Monoclinic In3Al3NSb5 from first principles

This crystal was built from In3Al3AsSb5 (Pm; itself made from InSb by substitution) by replacing As by N.

PBEsol: plane-wave DFT (VASP), gave the structure
PET-OMAD-S: machine-learned potential, relaxed for itself

Computing times, on virtual CPUs of a shared server
Method | k-points | One run
PBEsol (VASP) | 4×7×3 | 4.2 min on 2 CPUs
PET-OMAD-S | n/a | under 1 s on 1 CPU
One run is the wall time to compute the 12-atom cell from scratch, at fixed geometry with those k-points, plus any analysis of its bands, orbitals and charges, which differs between methods.

A machine-learned potential finds that this structure, once disturbed, distorts and gains at least 57 meV per atom. The density of states is a broadened average over interpolated bands, and can be 20% or more from the value at the Fermi level itself.

Property | Method and value
Formation energy (eV/atom) | PBEsol gives −0.017, PET-OMAD-S gives −0.026
Volume per atom (Å³) | PBEsol gives 27.42, PET-OMAD-S gives 27.31
Density of states within 0.4 eV of E_F (states/eV per atom) | PBEsol gives 0.20

It has no band gap in PBEsol.

At 0 K, PET-OMAD-S finds it unstable, with imaginary vibration at the zone centre (down to 207i cm⁻¹).

data_In3Al3NSb5
_symmetry_space_group_name_H-M 'Pm'
_symmetry_Int_Tables_number 6
_cell_length_a 7.472
_cell_length_b 4.197
_cell_length_c 10.491
_cell_angle_alpha 90
_cell_angle_beta 90.35
_cell_angle_gamma 90
loop_
_atom_site_label
_atom_site_fract_x
_atom_site_fract_y
_atom_site_fract_z
Al1 0.0148 0 0.0625
Al2 0.5035 0.5 0.0014
Al3 0.0979 0.5 0.2842
N1 0.0152 0 0.2427
In1 0.7268 0 0.3105
In2 0.8514 0.5 0.6977
In3 0.3222 0 0.6513
Sb1 0.4778 0.5 0.2507
Sb2 0.1423 0.5 0.5388
Sb3 0.3204 0 0.9209
Sb4 0.6769 0 0.5788
Sb5 0.8508 0.5 0.9606